Relaxed structures: Hf2NbS3Te3

In Hf2NbS3Te3, one Te atom in 12 (site 2 of 3) was replaced by Sb or Bi. All runs used one cell of 36 atoms, in which the atoms and the lattice relaxed.

Hf2NbS3Te3 (P3m1), relaxed in r2SCAN+D3(BJ):
{"group": "P3m1", "cell": {"a": 3.687, "c": 19.156}, "sites": [["Hf", "1a", 0, 0, 0.3342], ["Hf", "1a", 0, 0, 0.9977], ["Nb", "1a", 0, 0, 0.6588], ["S", "1b", "1/3", "2/3", 0.5895], ["S", "1b", "1/3", "2/3", 0.9237], ["S", "1c", "2/3", "1/3", 0.0715], ["Te", "1b", "1/3", "2/3", 0.2366], ["Te", "1c", "2/3", "1/3", 0.4318], ["Te", "1c", "2/3", "1/3", 0.7563]]}

Hf2NbS3Te3 (P3m1), relaxed in r2SCAN+rVV10:
{"group": "P3m1", "cell": {"a": 3.69, "c": 19.197}, "sites": [["Hf", "1a", 0, 0, 0.0022], ["Hf", "1a", 0, 0, 0.666], ["Nb", "1a", 0, 0, 0.3411], ["S", "1b", "1/3", "2/3", 0.0761], ["S", "1b", "1/3", "2/3", 0.4103], ["S", "1c", "2/3", "1/3", 0.9285], ["Te", "1b", "1/3", "2/3", 0.7635], ["Te", "1c", "2/3", "1/3", 0.2437], ["Te", "1c", "2/3", "1/3", 0.5686]]}

Sb substituting for Te (site 2 of 3) in Hf2NbS3Te3 (P3m1), 1 in 12, relaxed in r2SCAN+D3(BJ):
{"group": "P3m1", "cell": {"a": 7.328, "c": 19.236}, "sites": [["Hf", "1c", "2/3", "1/3", 0.3341], ["Hf", "1c", "2/3", "1/3", 0.9974], ["Hf", "3d", 0.1656, 0.3313, 0.3339], ["Hf", "3d", 0.1667, 0.3334, 0.9974], ["Nb", "1c", "2/3", "1/3", 0.6579], ["Nb", "3d", 0.168, 0.336, 0.6591], ["S", "1a", 0, 0, 0.0715], ["S", "1b", "1/3", "2/3", 0.5888], ["S", "1b", "1/3", "2/3", 0.9231], ["S", "3d", 0, 0.5, 0.0715], ["S", "3d", 0.331, 0.1655, 0.5892], ["S", "3d", 0.3333, 0.1667, 0.9232], ["Sb", "1a", 0, 0, 0.4369], ["Te", "1a", 0, 0, 0.7561], ["Te", "1b", "1/3", "2/3", 0.2369], ["Te", "3d", 0.3336, 0.1668, 0.2358], ["Te", "3d", 0.5, 0, 0.4327], ["Te", "3d", 0.5008, 0.0017, 0.7563]]}

Sb substituting for Te (site 2 of 3) in Hf2NbS3Te3 (P3m1), 1 in 12, relaxed in rVV10:
{"group": "P3m1", "cell": {"a": 7.403, "c": 19.305}, "sites": [["Hf", "1c", "2/3", "1/3", 0.3328], ["Hf", "1c", "2/3", "1/3", 0.9972], ["Hf", "3d", 0.1655, 0.3309, 0.3327], ["Hf", "3d", 0.1667, 0.3334, 0.9971], ["Nb", "1c", "2/3", "1/3", 0.6588], ["Nb", "3d", 0.1684, 0.3368, 0.66], ["S", "1a", 0, 0, 0.0722], ["S", "1b", "1/3", "2/3", 0.5887], ["S", "1b", "1/3", "2/3", 0.922], ["S", "3d", 0.0001, 0.5, 0.0721], ["S", "3d", 0.3311, 0.1656, 0.5895], ["S", "3d", 0.3333, 0.1667, 0.9221], ["Sb", "1a", 0, 0, 0.4386], ["Te", "1a", 0, 0, 0.7586], ["Te", "1b", "1/3", "2/3", 0.2344], ["Te", "3d", 0.0001, 0.5, 0.4333], ["Te", "3d", 0.3337, 0.1668, 0.233], ["Te", "3d", 0.5008, 0.0016, 0.7591]]}

Sb substituting for Te (site 2 of 3) in Hf2NbS3Te3 (P3m1), 1 in 12, relaxed in r2SCAN+rVV10:
{"group": "P3m1", "cell": {"a": 7.336, "c": 19.273}, "sites": [["Hf", "1c", "2/3", "1/3", 0.3338], ["Hf", "1c", "2/3", "1/3", 0.9975], ["Hf", "3d", 0.1656, 0.3312, 0.3337], ["Hf", "3d", 0.1667, 0.3334, 0.9975], ["Nb", "1c", "2/3", "1/3", 0.6581], ["Nb", "3d", 0.168, 0.336, 0.6592], ["S", "1a", 0, 0, 0.0715], ["S", "1b", "1/3", "2/3", 0.589], ["S", "1b", "1/3", "2/3", 0.9233], ["S", "3d", 0, 0.5, 0.0715], ["S", "3d", 0.3311, 0.1656, 0.5895], ["S", "3d", 0.3333, 0.1667, 0.9234], ["Sb", "1a", 0, 0, 0.4366], ["Te", "1a", 0, 0, 0.7561], ["Te", "1b", "1/3", "2/3", 0.2369], ["Te", "3d", 0.3336, 0.1668, 0.2357], ["Te", "3d", 0.5, 0, 0.4322], ["Te", "3d", 0.5008, 0.0016, 0.7564]]}

Bi substituting for Te (site 2 of 3) in Hf2NbS3Te3 (P3m1), 1 in 12, relaxed in r2SCAN+D3(BJ):
{"group": "P3m1", "cell": {"a": 7.321, "c": 19.309}, "sites": [["Bi", "1a", 0, 0, 0.4435], ["Hf", "1c", "2/3", "1/3", 0.3324], ["Hf", "1c", "2/3", "1/3", 0.9974], ["Hf", "3d", 0.1663, 0.3326, 0.3314], ["Hf", "3d", 0.1667, 0.3333, 0.9973], ["Nb", "1c", "2/3", "1/3", 0.659], ["Nb", "3d", 0.1686, 0.3373, 0.6603], ["S", "1a", 0, 0, 0.0713], ["S", "1b", "1/3", "2/3", 0.5896], ["S", "1b", "1/3", "2/3", 0.9233], ["S", "3d", 0.0001, 0.5, 0.0713], ["S", "3d", 0.3314, 0.1657, 0.5906], ["S", "3d", 0.3333, "1/6", 0.9234], ["Te", "1a", 0, 0, 0.7567], ["Te", "1b", "1/3", "2/3", 0.2353], ["Te", "3d", 0.0002, 0.5001, 0.431], ["Te", "3d", 0.3336, 0.1668, 0.2346], ["Te", "3d", 0.5009, 0.0017, 0.7572]]}

Bi substituting for Te (site 2 of 3) in Hf2NbS3Te3 (P3m1), 1 in 12, relaxed in rVV10:
{"group": "P3m1", "cell": {"a": 7.4, "c": 19.368}, "sites": [["Bi", "1a", 0, 0, 0.4451], ["Hf", "1c", "2/3", "1/3", 0.3313], ["Hf", "1c", "2/3", "1/3", 0.9972], ["Hf", "3d", 0.1662, 0.3324, 0.3304], ["Hf", "3d", 0.1667, 0.3333, 0.9971], ["Nb", "1c", "2/3", "1/3", 0.6594], ["Nb", "3d", 0.17, 0.34, 0.661], ["S", "1a", 0, 0, 0.072], ["S", "1b", "1/3", "2/3", 0.5888], ["S", "1b", "1/3", "2/3", 0.9222], ["S", "3d", 0.0001, 0.5001, 0.072], ["S", "3d", 0.331, 0.1655, 0.5909], ["S", "3d", 0.3333, 0.1667, 0.9224], ["Te", "1a", 0, 0, 0.7588], ["Te", "1b", "1/3", "2/3", 0.2329], ["Te", "3d", 0.0001, 0.5001, 0.4318], ["Te", "3d", 0.3337, 0.1668, 0.2319], ["Te", "3d", 0.5011, 0.0022, 0.7599]]}

Bi substituting for Te (site 2 of 3) in Hf2NbS3Te3 (P3m1), 1 in 12, relaxed in r2SCAN+rVV10:
{"group": "P3m1", "cell": {"a": 7.329, "c": 19.344}, "sites": [["Bi", "1a", 0, 0, 0.443], ["Hf", "1c", "2/3", "1/3", 0.3322], ["Hf", "1c", "2/3", "1/3", 0.9975], ["Hf", "3d", 0.1663, 0.3326, 0.3312], ["Hf", "3d", 0.1667, 0.3333, 0.9975], ["Nb", "1c", "2/3", "1/3", 0.6591], ["Nb", "3d", 0.1688, 0.3375, 0.6603], ["S", "1a", 0, 0, 0.0714], ["S", "1b", "1/3", "2/3", 0.5897], ["S", "1b", "1/3", "2/3", 0.9235], ["S", "3d", 0.0001, 0.5, 0.0713], ["S", "3d", 0.3314, 0.1657, 0.5908], ["S", "3d", 0.3333, 0.1667, 0.9236], ["Te", "1a", 0, 0, 0.7567], ["Te", "1b", "1/3", "2/3", 0.2352], ["Te", "3d", 0.0002, 0.5001, 0.4306], ["Te", "3d", 0.3336, 0.1668, 0.2345], ["Te", "3d", 0.5009, 0.0017, 0.7573]]}
